Relaxed structures: TiO2

The amount of Sb in TiO2 was varied, by putting it in place of one Ti atom in cells of 48, 24 and 12 atoms. In each cell the atoms and the lattice relaxed.

TiO2 (Pnma), relaxed in revTPSS (VASP):
{"group": "Pnma", "cell": {"a": 9.478, "b": 2.976, "c": 4.932}, "sites": [["O", "4c", 0.028, 0.75, 0.2057], ["O", "4c", 0.2329, 0.75, 0.8638], ["Ti", "4c", 0.1366, 0.25, 0.0675]]}

TiO2 (Pnma), relaxed in HISS (our DFT code):
{"group": "Pnma", "cell": {"a": 9.408, "b": 2.95, "c": 4.853}, "sites": [["O", "4c", 0.0332, 0.75, 0.1981], ["O", "4c", 0.2305, 0.75, 0.8505], ["Ti", "4c", 0.1377, 0.25, 0.0592]]}

Sb substituting for Ti in TiO2 (Pnma), 6.25% Sb, spin-polarized, relaxed in r2SCAN (our DFT code):
48
Lattice="0.0079 5.9518 4.8896 0.0079 -5.9518 4.8896 9.4745 0 0.0152" pbc="T T T"
O 7.266 0.744 0.676
O 0.263 -0.761 1.019
O 5.007 -0.748 1.457
O 2.571 0.744 1.815
Ti 6.052 -2.237 2.077
Ti 5.995 0.744 2.073
Ti 3.457 -0.765 2.845
Ti 3.457 2.253 2.845
O 6.952 -3.729 3.083
O 6.946 -0.745 3.091
O 6.946 2.233 3.091
O 4.473 -2.232 3.457
O 4.458 0.744 3.464
O 4.473 3.72 3.457
O 9.21 -2.205 3.916
O 9.218 0.744 3.901
O 9.21 3.693 3.916
O 2.249 -3.69 4.246
O 2.212 -0.739 4.27
O 2.212 2.227 4.27
Ti 8.179 -0.746 4.481
Ti 8.179 2.234 4.481
Ti 8.142 -3.724 4.556
Ti 8.142 5.212 4.556
Sb 1.358 -5.208 5.182
Ti 1.261 -2.164 5.304
Ti 1.303 0.744 5.266
Ti 1.261 3.652 5.304
O 7.258 -2.225 5.537
O 7.263 0.744 5.531
O 7.258 3.713 5.537
O 0.271 -3.703 5.909
O 0.265 -0.726 5.925
O 0.265 2.213 5.925
O 5.015 -3.716 6.347
O 5.019 -0.748 6.336
O 5.019 2.236 6.336
O 2.539 -2.235 6.703
O 2.53 0.744 6.697
O 2.539 3.722 6.703
Ti 6.06 -2.226 6.966
Ti 6.081 0.744 6.955
Ti 3.493 -0.744 7.662
Ti 3.493 2.232 7.662
O 6.96 -0.735 7.973
O 4.471 0.744 8.331
O 9.265 0.744 8.799
O 2.257 -0.773 9.135

Sb substituting for Ti in TiO2 (Pnma), 6.25% Sb, spin-polarized, relaxed in PBEsol (our DFT code):
48
Lattice="0.0104 5.9318 4.9036 0.0104 -5.9318 4.9036 9.4619 0 0.02" pbc="T T T"
O 7.265 0.741 0.717
O 0.264 -0.776 1.004
O 5.026 -0.741 1.477
O 2.6 0.741 1.795
Ti 6.039 -2.224 2.141
Ti 6.016 0.741 2.128
Ti 3.46 -0.753 2.817
Ti 3.46 2.236 2.817
O 6.929 -3.712 3.151
O 6.93 -0.741 3.153
O 6.93 2.224 3.153
O 4.463 -2.224 3.453
O 4.456 0.741 3.474
O 4.463 3.707 3.453
O 9.172 -2.201 3.935
O 9.184 0.741 3.928
O 9.172 3.684 3.935
O 2.241 -3.63 4.2
O 2.201 -0.725 4.235
O 2.201 2.208 4.235
Ti 8.14 -3.691 4.61
Ti 8.164 -0.739 4.561
Ti 8.164 2.222 4.561
Ti 8.14 5.174 4.61
Sb 1.37 -5.19 5.154
Ti 1.299 0.741 5.235
Ti 1.278 -2.155 5.274
Ti 1.278 3.638 5.274
O 7.265 -2.22 5.605
O 7.263 0.741 5.603
O 7.265 3.703 5.605
O 0.274 -3.672 5.907
O 0.27 -0.721 5.923
O 0.27 2.204 5.923
O 5.037 -3.708 6.381
O 5.039 -0.745 6.367
O 5.039 2.228 6.367
O 2.558 -2.232 6.672
O 2.532 0.741 6.678
O 2.558 3.715 6.672
Ti 6.049 -2.225 7.044
Ti 6.07 0.741 7.041
Ti 3.483 -0.744 7.632
Ti 3.483 2.227 7.632
O 6.939 -0.737 8.055
O 4.449 0.741 8.342
O 9.187 0.741 8.817
O 2.252 -0.819 9.104

Sb substituting for Ti in TiO2 (Pnma), 6.25% Sb, spin-polarized, relaxed in HSE06 (our DFT code):
48
Lattice="0.0083 5.9318 4.9082 0.0083 -5.9318 4.9082 9.4831 0 0.0161" pbc="T T T"
O 7.282 0.741 0.788
O 0.311 -0.749 0.992
O 5.051 -0.743 1.505
O 2.601 0.741 1.73
Ti 6.082 -2.232 2.142
Ti 5.997 0.741 2.196
Ti 3.45 -0.78 2.776
Ti 3.45 2.263 2.776
O 6.921 -3.711 3.164
O 6.926 -0.744 3.193
O 6.926 2.227 3.193
O 4.427 -2.229 3.435
O 4.416 0.741 3.44
O 4.427 3.712 3.435
O 9.192 -2.185 3.971
O 9.193 0.741 3.969
O 9.192 3.668 3.971
O 2.233 -3.691 4.182
O 2.189 -0.737 4.209
O 2.189 2.22 4.209
Ti 8.12 -3.771 4.636
Ti 8.183 -0.764 4.574
Ti 8.183 2.247 4.574
Ti 8.12 5.254 4.636
Sb 1.379 -5.19 5.138
Ti 1.325 0.741 5.194
Ti 1.249 -2.158 5.252
Ti 1.249 3.641 5.252
O 7.29 -2.205 5.647
O 7.292 0.741 5.642
O 7.29 3.688 5.647
O 0.319 -3.7 5.9
O 0.32 -0.727 5.923
O 0.32 2.21 5.923
O 5.06 -3.706 6.413
O 5.058 -0.748 6.385
O 5.058 2.231 6.385
O 2.558 0.741 6.633
O 2.563 -2.231 6.654
O 2.563 3.714 6.654
Ti 6.095 0.741 7.033
Ti 6.091 -2.217 7.05
Ti 3.486 -0.738 7.615
Ti 3.486 2.221 7.615
O 6.929 -0.738 8.073
O 4.43 0.741 8.319
O 9.282 0.741 8.848
O 2.241 -0.758 9.09

Sb substituting for Ti in TiO2 (Pnma), 6.25% Sb, spin-polarized, relaxed in HISS (our DFT code):
48
Lattice="0.0093 5.9214 4.8676 0.0093 -5.9214 4.8676 9.4621 0 0.0178" pbc="T T T"
O 7.271 0.74 0.806
O 0.323 -0.74 0.98
O 5.049 -0.74 1.502
O 2.603 0.74 1.694
Ti 6.066 -2.227 2.146
Ti 5.993 0.74 2.209
Ti 3.447 -0.778 2.733
Ti 3.447 2.259 2.733
O 6.895 -3.708 3.155
O 6.905 -0.745 3.188
O 6.905 2.225 3.188
O 4.411 -2.227 3.401
O 4.398 0.74 3.414
O 4.411 3.708 3.401
O 9.169 -2.182 3.946
O 9.166 0.74 3.944
O 9.169 3.662 3.946
O 2.219 -3.694 4.133
O 2.179 -0.737 4.156
O 2.179 2.218 4.156
Ti 8.106 -3.77 4.614
Ti 8.166 -0.762 4.569
Ti 8.166 2.243 4.569
Ti 8.106 5.25 4.614
Sb 1.376 -5.181 5.084
Ti 1.319 0.74 5.129
Ti 1.247 -2.16 5.183
Ti 1.247 3.64 5.183
O 7.282 -2.2 5.621
O 7.283 0.74 5.612
O 7.282 3.68 5.621
O 0.333 -3.701 5.847
O 0.328 -0.729 5.867
O 0.328 2.209 5.867
O 5.051 -0.749 6.332
O 5.051 2.229 6.332
O 5.058 -3.701 6.369
O 2.564 -2.227 6.582
O 2.559 0.74 6.561
O 2.564 3.708 6.582
Ti 6.076 -2.214 7.013
Ti 6.071 0.74 6.997
Ti 3.476 -0.738 7.528
Ti 3.476 2.219 7.528
O 6.904 -0.733 8.022
O 4.417 0.74 8.239
O 9.265 0.74 8.774
O 2.228 -0.747 9

Sb substituting for Ti in TiO2 (Pnma), 12.5% Sb, relaxed in r2SCAN (our DFT code):
24
Lattice="0.0186 3 4.8766 0.0186 -3 4.8766 9.5734 0 0.0355" pbc="T T T"
O 5.112 -0.755 1.478
O 2.651 0.75 1.722
Ti 6.117 0.75 2.154
Ti 3.535 -0.747 2.72
O 6.996 -0.748 3.181
O 4.51 0.75 3.429
O 9.266 -2.25 3.906
O 9.258 0.75 3.933
O 2.246 -0.693 4.167
O 2.246 2.193 4.167
Ti 8.237 -0.73 4.599
Ti 8.237 2.23 4.599
Sb 1.367 -2.25 5.1
Ti 1.291 0.75 5.249
O 7.375 -2.25 5.62
O 7.362 0.75 5.623
O 0.296 -0.747 5.891
O 0.296 2.247 5.891
O 5.131 -0.745 6.355
O 2.593 0.75 6.645
Ti 6.129 0.75 7.058
Ti 3.554 -0.753 7.597
O 7.015 -0.752 8.057
O 4.509 0.75 8.322

Sb substituting for Ti in TiO2 (Pnma), 12.5% Sb, relaxed in PBEsol (our DFT code):
24
Lattice="0.0207 2.9921 4.8936 0.0207 -2.9921 4.8936 9.5726 0 0.0396" pbc="T T T"
O 5.139 -0.757 1.5
O 2.694 0.748 1.678
Ti 6.124 0.748 2.222
Ti 3.54 -0.744 2.686
O 6.975 -0.743 3.251
O 4.506 0.748 3.426
O 9.206 -2.244 3.92
O 9.225 0.748 3.966
O 2.245 -0.634 4.123
O 2.245 2.13 4.123
Ti 8.235 -0.732 4.664
Ti 8.235 2.228 4.664
Sb 1.394 -2.244 5.056
Ti 1.289 0.748 5.232
O 7.386 -2.244 5.696
O 7.376 0.748 5.705
O 0.308 -0.74 5.89
O 0.308 2.236 5.89
O 5.16 -0.739 6.394
O 2.599 0.748 6.64
Ti 6.135 0.748 7.129
Ti 3.56 -0.752 7.579
O 6.996 -0.753 8.145
O 4.487 0.748 8.342

Sb substituting for Ti in TiO2 (Pnma), 12.5% Sb, relaxed in HSE06 (our DFT code):
24
Lattice="0.0186 2.9969 4.8945 0.0186 -2.9969 4.8945 9.5608 0 0.0355" pbc="T T T"
O 5.142 -0.76 1.519
O 2.681 0.749 1.661
Ti 6.122 0.749 2.243
Ti 3.528 -0.75 2.668
O 6.961 -0.744 3.267
O 4.48 0.749 3.404
O 9.178 -2.248 3.941
O 9.196 0.749 3.977
O 2.232 -0.665 4.111
O 2.232 2.164 4.111
Ti 8.223 -0.736 4.681
Ti 8.223 2.234 4.681
Sb 1.386 -2.248 5.057
Ti 1.301 0.749 5.186
O 7.374 -2.248 5.715
O 7.37 0.749 5.721
O 0.325 -0.744 5.866
O 0.325 2.242 5.866
O 5.161 -0.738 6.414
O 2.608 0.749 6.613
Ti 6.133 0.749 7.141
Ti 3.547 -0.748 7.562
O 6.979 -0.755 8.161
O 4.465 0.749 8.324

Sb substituting for Ti in TiO2 (Pnma), 25% Sb, relaxed in r2SCAN (our DFT code):
12
Lattice="0 3.0332 0 0.0685 0 4.8679 9.72 0 0.1328" pbc="T T T"
Sb 1.315 0.758 0.21
O 7.514 0.758 0.939
O 0.325 2.275 1.064
O 5.276 2.275 1.531
O 2.717 0.758 1.628
Ti 6.222 0.758 2.378
Ti 3.666 2.275 2.546
O 4.558 0.758 3.426
O 7.088 2.275 3.369
O 9.434 0.758 4.067
O 2.285 2.275 4.073
Ti 8.33 2.275 4.774

Sb substituting for Ti in TiO2 (Pnma), 25% Sb, relaxed in PBEsol (our DFT code):
12
Lattice="0 3.0365 0 0.0668 0 4.9064 9.6961 0 0.1308" pbc="T T T"
Sb 1.321 0.759 0.172
O 7.481 0.759 0.973
O 0.294 2.277 1.042
O 2.751 0.759 1.635
O 5.298 2.277 1.568
Ti 6.211 0.759 2.432
Ti 3.658 2.277 2.544
O 4.556 0.759 3.441
O 7.056 2.277 3.424
O 2.309 2.277 4.047
O 9.337 0.759 4.098
Ti 8.307 2.277 4.847

Sb substituting for Ti in TiO2 (Pnma), 25% Sb, relaxed in LDA (GPAW):
12
Lattice="0 3.0053 0 0.077 0 4.7932 9.6436 0 0.1488" pbc="T T T"
Sb 1.303 0.751 0.193
O 7.469 0.751 0.959
O 0.31 2.254 1.044
O 5.254 2.254 1.508
O 2.707 0.751 1.6
Ti 6.169 0.751 2.377
Ti 3.641 2.254 2.497
O 4.525 0.751 3.395
O 7.024 2.254 3.35
O 9.355 0.751 4.005
O 2.284 2.254 3.992
Ti 8.282 2.254 4.731

Sb substituting for Ti in TiO2 (Pnma), 25% Sb, relaxed in revTPSS (VASP):
12
Lattice="0 3.0562 0 0.0603 0 4.9285 9.771 0 0.1173" pbc="T T T"
Sb 1.327 0.764 0.166
O 7.555 0.764 0.972
O 0.31 2.292 1.047
O 2.753 0.764 1.629
O 5.325 2.292 1.55
Ti 6.249 0.764 2.437
Ti 3.672 2.292 2.55
O 7.104 2.292 3.429
O 4.583 0.764 3.467
O 9.429 0.764 4.092
O 2.302 2.292 4.069
Ti 8.379 2.292 4.867
